Relaxed structures: SiGe

One point defect at a time was put into SiGe: Si vacancy; Ge vacancy; Si-on-Ge antisite. The perfect cell has 32 atoms. Its lattice was held, and the atoms relaxed.

A neutral Si vacancy in SiGe (F-43m), 32-atom cell, spin-polarized, relaxed in PBEsol (GPAW):
{"group": "I-43m", "cell": {"a": 11.114}, "sites": [["Ge", "8c", 0.1151, 0.1151, 0.8849], ["Ge", "24g", 0.126, 0.374, 0.626], ["Si", "6b", 0, 0, 0.5], ["Si", "24g", 0.0007, 0.2469, 0.7531]]}

A neutral Ge vacancy in SiGe (F-43m), 32-atom cell, spin-polarized, relaxed in PBEsol (GPAW):
{"group": "I-43m", "cell": {"a": 11.114}, "sites": [["Ge", "6b", 0, 0, 0.5], ["Ge", "24g", 0.0011, 0.2457, 0.2457], ["Si", "8c", 0.1104, 0.1104, 0.1104], ["Si", "24g", 0.1261, 0.3736, 0.3736]]}

A neutral Si-on-Ge antisite in SiGe (F-43m), 32-atom cell, relaxed in PBEsol (GPAW):
{"group": "I-43m", "cell": {"a": 11.114}, "sites": [["Ge", "6b", 0, 0, 0.5], ["Ge", "24g", 0, 0.2494, 0.7506], ["Si", "2a", 0, 0, 0], ["Si", "8c", 0.123, 0.123, 0.123], ["Si", "24g", 0.125, 0.3747, 0.3747]]}
